Relaxed structures from a DFT study of interstitial Ru in CdSe (P63mc)

They can include metastable forms and reference structures, such as a clean host or a free molecule. Learned potentials proposed many of the starting structures, and made any amorphous part.

A periodic cell (24 Cd, 1 Ru and 24 Se atoms, charge +3, net moment 3 μB), relaxed in DD-RSH-CAM:
49
Lattice="8.6326 0 -7.0431 -4.3163 7.476 -7.0431 4.3163 7.476 7.0431" pbc="T T T"
Ru 4.359 7.713 -12.986
Se 4.41 4.812 -7.852
Se 2.094 8.672 -7.924
Se 6.459 8.793 -7.893
Cd 6.337 13.389 -7.198
Cd 2.333 6.209 -7.073
Cd 4.238 9.917 -7.068
Cd 6.361 6.329 -7
Cd -0.065 9.871 -6.972
Cd 4.384 2.338 -6.859
Se -2.45 6.451 -4.598
Se 6.919 13.937 -4.62
Se 8.673 2.526 -4.523
Se 2.198 6.317 -4.453
Se 6.405 6.25 -4.381
Se 0.107 9.969 -4.365
Se 4.432 9.967 -4.439
Se 8.733 9.879 -4.31
Se 4.235 2.493 -4.244
Cd 0.076 5.097 -3.638
Cd 8.594 5.122 -3.56
Cd 6.458 1.403 -3.469
Cd 4.271 5.014 -3.451
Cd 2.281 8.759 -3.479
Cd 4.093 12.33 -3.506
Cd 0.025 12.447 -3.531
Cd 2.061 1.288 -3.376
Cd 6.541 8.714 -3.444
Cd 10.88 8.674 -3.362
Cd -2.053 8.886 -3.439
Cd 8.694 12.315 -3.406
Se -0.033 5.38 -1.024
Se 8.459 4.907 -0.939
Se 0.033 12.385 -0.872
Se 4.537 12.374 -0.942
Se 4.229 4.886 -0.819
Se 6.566 8.659 -0.812
Se 2.246 8.793 -0.849
Se 1.928 1.151 -0.635
Se 11.034 8.604 -0.594
Cd -0.008 3.008 -0.195
Cd 2.35 13.425 -0.18
Cd 6.35 6.187 0.032
Cd 2.228 6.337 0.047
Cd 0.051 9.891 0.084
Cd 4.431 9.901 0.075
Se 2.188 6.234 2.696
Se 6.471 6.314 2.688
Se 4.277 10.059 2.725

A periodic cell (24 Cd and 24 Se atoms), relaxed in DD-RSH-CAM:
48
Lattice="8.6326 0 -7.0431 -4.3163 7.476 -7.0431 4.3163 7.476 7.0431" pbc="T T T"
Cd 4.328 4.984 -10.574
Se 4.309 4.971 -7.93
Se 2.141 8.716 -7.93
Se 6.462 8.723 -7.93
Cd 8.618 2.496 -7.055
Cd 2.156 6.218 -7.059
Cd 6.46 6.234 -7.056
Cd 4.294 9.963 -7.058
Cd -0.014 9.961 -7.038
Cd 8.62 9.962 -7.042
Se 4.321 2.507 -4.396
Se 8.635 2.499 -4.404
Se -2.152 6.244 -4.404
Se 2.172 6.25 -4.409
Se 6.473 6.239 -4.407
Se 0.014 9.975 -4.396
Se 4.33 9.975 -4.409
Se 8.636 9.969 -4.399
Se 6.49 13.713 -4.406
Cd 2.164 1.258 -3.523
Cd 6.478 1.254 -3.531
Cd 0.017 5.01 -3.533
Cd 4.319 4.997 -3.519
Cd 8.632 4.992 -3.537
Cd -2.149 8.735 -3.531
Cd 2.177 8.738 -3.521
Cd 6.481 8.724 -3.519
Cd 4.329 12.466 -3.538
Se 2.143 1.242 -0.878
Se -0.01 5.005 -0.887
Se 4.295 4.977 -0.875
Se 8.601 4.974 -0.89
Se 2.151 8.726 -0.876
Se 6.461 8.711 -0.875
Se 10.778 8.718 -0.876
Se 4.321 12.448 -0.889
Se -0.008 12.456 -0.877
Cd 2.141 6.24 0.004
Cd 6.451 6.212 0
Cd 10.776 6.221 -0.013
Cd 4.315 9.967 0.005
Cd 8.616 9.956 0.006
Cd 2.156 13.699 -0.01
Se 2.165 6.242 2.649
Se 6.479 6.238 2.647
Se 4.325 9.985 2.65
Cd 4.326 4.99 3.522
Cd 2.167 8.733 3.523

A periodic cell (24 Cd, 1 Ru and 24 Se atoms, charge +1, net moment 3 μB), relaxed in HSE06:
49
Lattice="8.6326 0 -7.0431 -4.3163 7.476 -7.0431 4.3163 7.476 7.0431" pbc="T T T"
Ru 4.321 7.485 -13.087
Se 4.346 4.942 -7.899
Se 2.117 8.698 -7.904
Se 6.471 8.76 -7.905
Cd 4.312 2.459 -6.99
Cd 2.221 6.223 -7.025
Cd 6.428 6.282 -7.02
Cd 4.28 9.911 -7.022
Cd -0.021 9.952 -6.997
Cd 8.631 9.979 -7.001
Se 8.645 2.415 -4.46
Se 4.295 2.507 -4.353
Se 6.467 6.223 -4.389
Se -2.209 6.275 -4.442
Se 2.182 6.268 -4.392
Se 8.655 9.931 -4.36
Se 0.048 10.002 -4.357
Se 4.359 9.97 -4.391
Se 6.56 13.74 -4.446
Cd 0.018 5.033 -3.577
Cd 8.628 4.964 -3.584
Cd 4.355 12.467 -3.579
Cd 2.149 1.263 -3.467
Cd 6.44 1.274 -3.491
Cd 4.315 4.998 -3.484
Cd 2.202 8.748 -3.488
Cd 6.492 8.707 -3.485
Cd 10.81 8.706 -3.464
Cd -2.087 8.759 -3.49
Cd 8.655 12.394 -3.482
Cd 0.032 12.479 -3.463
Se 8.489 4.897 -0.935
Se -0.011 5.149 -0.929
Se 4.449 12.386 -0.93
Se 2.109 1.223 -0.801
Se 4.268 4.959 -0.846
Se 6.487 8.69 -0.844
Se 10.816 8.688 -0.798
Se 2.16 8.759 -0.846
Se -0.003 12.502 -0.799
Cd -0.018 2.723 -0.114
Cd 10.587 6.104 -0.09
Cd 2.353 13.593 -0.09
Cd 6.402 6.214 0.04
Cd 2.18 6.282 0.046
Cd 4.339 9.923 0.048
Se 2.175 6.217 2.689
Se 6.5 6.253 2.684
Se 4.309 9.992 2.693
